HgMg3O4 (P-4m2)

This crystal was derived from CdZn3O4 (P-4m2; itself made from ZnO by substitution) by replacing Zn by Mg, then replacing Cd by Hg.

Method
HSE06: hybrid DFT (our DFT code), gave the structure
r2SCAN: meta-GGA DFT (our DFT code), relaxed for itself
HSEsol+SOC: hybrid DFT (our DFT code), relaxed for itself

Computing times, on virtual CPUs of a shared Intel Xeon server
Method | k-points | One run
HSE06 (our DFT code) | 8×8×3 | 2 min on 2 CPUs
r2SCAN (our DFT code) | 8×8×3 | 60 s on 1 CPU
r2SCAN+rVV10 (our DFT code) | 8×8×3 | 34 s on 1 CPU
r2SCAN-L (VASP) | 8×8×3 | not given
HSEsol+SOC (our DFT code) | 5×5×2 | 3.8 min on 4 CPUs
One run is the wall time to compute the 8-atom cell from scratch, at fixed geometry with those k-points, plus any analysis of its bands, orbitals and charges, which differs between methods. Semilocal runs correct the energies, forces and stresses of HSEsol+SOC (our DFT code) for a coarse k-mesh, and a single run's time leaves them out.

HSEsol is HSE06's screened hybrid on PBEsol in place of PBE.

Structure
The crystal is tetragonal (P-4m2). Its primitive cell in extended XYZ format, in Å:
8
Lattice="0 2.3454 -2.3454 0 2.3454 2.3454 9.5291 0 0" pbc="T T T"
O 1.092 1.173 1.173
O 3.25 1.173 -1.173
O 6.279 1.173 1.173
O 8.437 1.173 -1.173
Mg 0 0 0
Mg 2.19 2.345 0
Mg 7.339 2.345 0
Hg 4.765 0 0

Mg has 4 O at 1.97 to 1.99 Å; Hg has 4 O at 2.25 Å.

Properties
Property | Method and value
Band gap (eV) | HSE06 gives 2.10, r2SCAN gives 1.16, HSEsol+SOC gives 1.97
Formation energy (eV/atom) | HSE06 gives −2.022, r2SCAN gives −2.167
Volume per atom (Å³) | HSE06 gives 13.10, r2SCAN gives 13.13, HSEsol+SOC gives 12.80
Harmonic-mean electron mass (m_e) | r2SCAN gives 0.341, HSEsol+SOC gives 0.363
Harmonic-mean hole mass (m_e) | HSEsol+SOC gives 1.84

In HSE06 the gap is direct. AM05 in the program VASP disagrees on the harmonic-mean hole mass, giving 1.16 m_e.

Stability
At 0 K, HSE06 finds a vibration that is very soft or unstable, though local-orbital optB88-vdW in the program SIESTA finds no imaginary vibration at the zone centre.